Computed properties of ScNbO4 (I41/a)

ScNbO4 was modelled from LaNbO4 (I41/a) by replacing La by Sc.

How was it computed?
PBEsol: plane-wave DFT (VASP), gave the structure
mBJ: DFT with a model potential (VASP), at the PBEsol geometry
MACE-MPA-0: machine-learned potential, relaxed for itself

Computing times, on virtual CPUs of a shared server
Method | k-points | One run
PBEsol (VASP) | 7×7×7 | 2.7 min on 6 CPUs
mBJ (VASP) | 7×7×7 | 20 min on 8 CPUs
MACE-MPA-0 | n/a | under 1 s on 1 CPU
One run is the wall time to compute the 12-atom cell from scratch, at fixed geometry with those k-points, plus any analysis of its bands, orbitals and charges, which differs between methods.

In PBEsol, the conduction edge lies off the points of symmetry and was only roughly located, which at times puts the electron mass 10% or more off.

Where are the atoms?
The crystal is tetragonal (I41/a). Its primitive cell in fractional coordinates:
a, b, c = 6.283, 6.283, 6.283 Å; α, β, γ = 133.31°, 133.31°, 68.17°
O 0.6616 0.6092 0.4567
O 0.3592 0.4025 0.4476
O 0.9549 0.9116 0.5524
O 0.1525 0.2049 0.5433
O 0.5975 0.0451 0.9567
O 0.7951 0.3384 0.9476
O 0.3908 0.8475 0.0524
O 0.0884 0.6408 0.0433
Nb 0.5 0.5 0
Nb 0.25 0.75 0.5
Sc 0 0 0
Sc 0.75 0.25 0.5

Sc has 8 O at 2.15 to 2.28 Å; Nb has 8 O at 1.89 to 2.55 Å.

What does the calculation predict?
Property | Method and value
Band gap (eV) | PBEsol gives 3.34, mBJ gives 4.14
Formation energy (eV/atom) | PBEsol gives −3.171, MACE-MPA-0 gives −3.133
Volume per atom (Å³) | PBEsol gives 10.75, MACE-MPA-0 gives 11.37
Harmonic-mean electron mass (m_e) | PBEsol gives 2.012
Harmonic-mean hole mass (m_e) | PBEsol gives 1.71

In PBEsol the gap is indirect; the valence edge is mainly O p; the conduction edge is mainly Nb d and Sc d.

What is known of its stability?
At 0 K, MACE-MPA-0 finds it unstable against strain.